Relaxed structures: Pb6S5Se

Hydrostatic pressure was applied to Pb6S5Se. The atoms and the lattice relaxed at each pressure.

Pb6S5Se (C2/m), at 2 GPa, relaxed in PBEsol (GPAW):
{"group": "C2/m", "cell": {"a": 13.115, "b": 5.866, "c": 8.302, "beta": 108.45}, "sites": [["Pb", "2b", 0, 0.5, 0], ["Pb", "2d", 0, 0.5, 0.5], ["Pb", "4i", 0.1691, 0, 0.3393], ["Pb", "4i", 0.1703, 0, 0.8307], ["S", "2c", 0, 0, 0.5], ["S", "4i", 0.1643, 0.5, 0.3329], ["S", "4i", 0.1671, 0.5, 0.8328], ["Se", "2a", 0, 0, 0]]}

Pb6S5Se (C2/m), at 4 GPa, relaxed in PBEsol (GPAW):
{"group": "C2/m", "cell": {"a": 12.992, "b": 5.811, "c": 8.226, "beta": 108.45}, "sites": [["Pb", "2b", 0, 0.5, 0], ["Pb", "2d", 0, 0.5, 0.5], ["Pb", "4i", 0.1692, 0, 0.3394], ["Pb", "4i", 0.1703, 0, 0.8306], ["S", "2c", 0, 0, 0.5], ["S", "4i", 0.1641, 0.5, 0.3327], ["S", "4i", 0.1671, 0.5, 0.8328], ["Se", "2a", 0, 0, 0]]}

Pb6S5Se (C2/m), at 8 GPa, relaxed in PBEsol (GPAW):
{"group": "C2/m", "cell": {"a": 12.778, "b": 5.72, "c": 8.102, "beta": 108.48}, "sites": [["Pb", "2b", 0, 0.5, 0], ["Pb", "2d", 0, 0.5, 0.5], ["Pb", "4i", 0.1694, 0, 0.3396], ["Pb", "4i", 0.1703, 0, 0.8305], ["S", "2c", 0, 0, 0.5], ["S", "4i", 0.1638, 0.5, 0.3324], ["S", "4i", 0.1671, 0.5, 0.8329], ["Se", "2a", 0, 0, 0]]}
